Relaxed structures: Ga4Al3P4As3

In Ga4Al3P4As3, every P atom was replaced by N or Sb. Each began in the structure of Ga4Al3P4As3, and the atoms and the lattice relaxed within its symmetry.

Ga4Al3P4As3 (Imm2), relaxed in PBEsol (our DFT code):
{"group": "Imm2", "cell": {"a": 3.925, "b": 3.925, "c": 38.713}, "sites": [["Al", "2b", 0, 0.5, 0.1421], ["Al", "2b", 0, 0.5, 0.5726], ["Al", "2b", 0, 0.5, 0.7117], ["As", "2a", 0, 0, 0.2489], ["As", "2a", 0, 0, 0.3921], ["As", "2a", 0, 0, 0.9662], ["Ga", "2b", 0, 0.5, 0.0034], ["Ga", "2b", 0, 0.5, 0.286], ["Ga", "2b", 0, 0.5, 0.4292], ["Ga", "2b", 0, 0.5, 0.855], ["P", "2a", 0, 0, 0.1073], ["P", "2a", 0, 0, 0.538], ["P", "2a", 0, 0, 0.6769], ["P", "2a", 0, 0, 0.8206]]}

Ga4Al3P4As3 (Imm2), relaxed in r2SCAN+SOC (our DFT code):
{"group": "Imm2", "cell": {"a": 3.93, "b": 3.93, "c": 38.801}, "sites": [["Al", "2b", 0, 0.5, 0.2882], ["Al", "2b", 0, 0.5, 0.4274], ["Al", "2b", 0, 0.5, 0.8579], ["As", "2a", 0, 0, 0.1078], ["As", "2a", 0, 0, 0.2512], ["As", "2a", 0, 0, 0.5338], ["Ga", "2b", 0, 0.5, 0.1449], ["Ga", "2b", 0, 0.5, 0.5708], ["Ga", "2b", 0, 0.5, 0.714], ["Ga", "2b", 0, 0.5, 0.9967], ["P", "2a", 0, 0, 0.3927], ["P", "2a", 0, 0, 0.6794], ["P", "2a", 0, 0, 0.8231], ["P", "2a", 0, 0, 0.962]]}

Ga4Al3P4As3 (Imm2), relaxed in HSE06 (our DFT code):
{"group": "Imm2", "cell": {"a": 3.936, "b": 3.936, "c": 38.852}, "sites": [["Al", "2b", 0, 0.5, 0.2885], ["Al", "2b", 0, 0.5, 0.4272], ["Al", "2b", 0, 0.5, 0.8579], ["As", "2a", 0, 0, 0.1078], ["As", "2a", 0, 0, 0.2515], ["As", "2a", 0, 0, 0.5336], ["Ga", "2b", 0, 0.5, 0.145], ["Ga", "2b", 0, 0.5, 0.5707], ["Ga", "2b", 0, 0.5, 0.7143], ["Ga", "2b", 0, 0.5, 0.9964], ["P", "2a", 0, 0, 0.3925], ["P", "2a", 0, 0, 0.6796], ["P", "2a", 0, 0, 0.8232], ["P", "2a", 0, 0, 0.9617]]}

Ga4Al3P4As3 (Imm2), relaxed in LDA (CP2K):
{"group": "Imm2", "cell": {"a": 3.897, "b": 3.898, "c": 38.449}, "sites": [["Al", "2a", 0, 0, 0.1421], ["Al", "2a", 0, 0, 0.5727], ["Al", "2a", 0, 0, 0.7117], ["As", "2b", 0, 0.5, 0.2488], ["As", "2b", 0, 0.5, 0.3921], ["As", "2b", 0, 0.5, 0.9663], ["Ga", "2a", 0, 0, 0.0034], ["Ga", "2a", 0, 0, 0.286], ["Ga", "2a", 0, 0, 0.4292], ["Ga", "2a", 0, 0, 0.855], ["P", "2b", 0, 0.5, 0.1074], ["P", "2b", 0, 0.5, 0.5381], ["P", "2b", 0, 0.5, 0.6769], ["P", "2b", 0, 0.5, 0.8205]]}

Ga4Al3N4As3 (Imm2), relaxed in PBEsol (our DFT code):
{"group": "Imm2", "cell": {"a": 3.532, "b": 3.542, "c": 33.604}, "sites": [["Al", "2b", 0, 0.5, 0.136], ["Al", "2b", 0, 0.5, 0.5848], ["Al", "2b", 0, 0.5, 0.689], ["As", "2a", 0, 0, 0.2359], ["As", "2a", 0, 0, 0.3897], ["As", "2a", 0, 0, 0.9819], ["Ga", "2b", 0, 0.5, 0.0285], ["Ga", "2b", 0, 0.5, 0.2818], ["Ga", "2b", 0, 0.5, 0.4355], ["Ga", "2b", 0, 0.5, 0.8423], ["N", "2a", 0, 0, 0.1107], ["N", "2a", 0, 0, 0.5594], ["N", "2a", 0, 0, 0.6617], ["N", "2a", 0, 0, 0.8127]]}

Ga4Al3N4As3 (Imm2), relaxed in r2SCAN+SOC (our DFT code):
{"group": "Imm2", "cell": {"a": 3.535, "b": 3.542, "c": 33.621}, "sites": [["Al", "2a", 0, 0, 0.3102], ["Al", "2a", 0, 0, 0.4155], ["Al", "2a", 0, 0, 0.864], ["As", "2b", 0, 0.5, 0.1104], ["As", "2b", 0, 0.5, 0.2638], ["As", "2b", 0, 0.5, 0.5186], ["Ga", "2a", 0, 0, 0.157], ["Ga", "2a", 0, 0, 0.5646], ["Ga", "2a", 0, 0, 0.718], ["Ga", "2a", 0, 0, 0.9723], ["N", "2b", 0, 0.5, 0.3894], ["N", "2b", 0, 0.5, 0.6871], ["N", "2b", 0, 0.5, 0.838], ["N", "2b", 0, 0.5, 0.941]]}

Ga4Al3N4As3 (Imm2), relaxed in HSE06 (our DFT code):
{"group": "Imm2", "cell": {"a": 3.54, "b": 3.546, "c": 33.531}, "sites": [["Al", "2b", 0, 0.5, 0.3109], ["Al", "2b", 0, 0.5, 0.4149], ["Al", "2b", 0, 0.5, 0.8641], ["As", "2a", 0, 0, 0.1104], ["As", "2a", 0, 0, 0.2644], ["As", "2a", 0, 0, 0.5181], ["Ga", "2b", 0, 0.5, 0.1574], ["Ga", "2b", 0, 0.5, 0.5644], ["Ga", "2b", 0, 0.5, 0.7184], ["Ga", "2b", 0, 0.5, 0.9715], ["N", "2a", 0, 0, 0.3892], ["N", "2a", 0, 0, 0.6874], ["N", "2a", 0, 0, 0.8384], ["N", "2a", 0, 0, 0.9404]]}

Ga4Al3Sb4As3 (Imm2), relaxed in PBEsol (our DFT code):
{"group": "Imm2", "cell": {"a": 4.212, "b": 4.213, "c": 41.32}, "sites": [["Al", "2a", 0, 0, 0.1445], ["Al", "2a", 0, 0, 0.5678], ["Al", "2a", 0, 0, 0.7211], ["As", "2b", 0, 0.5, 0.2536], ["As", "2b", 0, 0.5, 0.3943], ["As", "2b", 0, 0.5, 0.9592], ["Ga", "2a", 0, 0, 0.2865], ["Ga", "2a", 0, 0, 0.4268], ["Ga", "2a", 0, 0, 0.8617], ["Ga", "2a", 0, 0, 0.9919], ["Sb", "2b", 0, 0.5, 0.1062], ["Sb", "2b", 0, 0.5, 0.5296], ["Sb", "2b", 0, 0.5, 0.6828], ["Sb", "2b", 0, 0.5, 0.8241]]}

Ga4Al3Sb4As3 (Imm2), relaxed in r2SCAN+SOC (our DFT code):
{"group": "Imm2", "cell": {"a": 4.218, "b": 4.22, "c": 41.505}, "sites": [["Al", "2a", 0, 0, 0.1445], ["Al", "2a", 0, 0, 0.5679], ["Al", "2a", 0, 0, 0.721], ["As", "2b", 0, 0.5, 0.2534], ["As", "2b", 0, 0.5, 0.3943], ["As", "2b", 0, 0.5, 0.9593], ["Ga", "2a", 0, 0, 0.2865], ["Ga", "2a", 0, 0, 0.4268], ["Ga", "2a", 0, 0, 0.8616], ["Ga", "2a", 0, 0, 0.992], ["Sb", "2b", 0, 0.5, 0.1062], ["Sb", "2b", 0, 0.5, 0.5297], ["Sb", "2b", 0, 0.5, 0.6827], ["Sb", "2b", 0, 0.5, 0.824]]}

Ga4Al3Sb4As3 (Imm2), relaxed in HSE06 (our DFT code):
{"group": "Imm2", "cell": {"a": 4.22, "b": 4.222, "c": 41.553}, "sites": [["Al", "2a", 0, 0, 0.1445], ["Al", "2a", 0, 0, 0.5682], ["Al", "2a", 0, 0, 0.7206], ["As", "2b", 0, 0.5, 0.2531], ["As", "2b", 0, 0.5, 0.3943], ["As", "2b", 0, 0.5, 0.9596], ["Ga", "2a", 0, 0, 0.2862], ["Ga", "2a", 0, 0, 0.4269], ["Ga", "2a", 0, 0, 0.8615], ["Ga", "2a", 0, 0, 0.9923], ["Sb", "2b", 0, 0.5, 0.1063], ["Sb", "2b", 0, 0.5, 0.5301], ["Sb", "2b", 0, 0.5, 0.6826], ["Sb", "2b", 0, 0.5, 0.8238]]}

Ga4Al3Sb4As3 (Imm2), relaxed in LDA (CP2K):
{"group": "Imm2", "cell": {"a": 4.179, "b": 4.18, "c": 40.962}, "sites": [["Al", "2b", 0, 0.5, 0.1444], ["Al", "2b", 0, 0.5, 0.568], ["Al", "2b", 0, 0.5, 0.7207], ["As", "2a", 0, 0, 0.2533], ["As", "2a", 0, 0, 0.3943], ["As", "2a", 0, 0, 0.9595], ["Ga", "2b", 0, 0.5, 0.2865], ["Ga", "2b", 0, 0.5, 0.4269], ["Ga", "2b", 0, 0.5, 0.8615], ["Ga", "2b", 0, 0.5, 0.9922], ["Sb", "2a", 0, 0, 0.1062], ["Sb", "2a", 0, 0, 0.5299], ["Sb", "2a", 0, 0, 0.6826], ["Sb", "2a", 0, 0, 0.824]]}
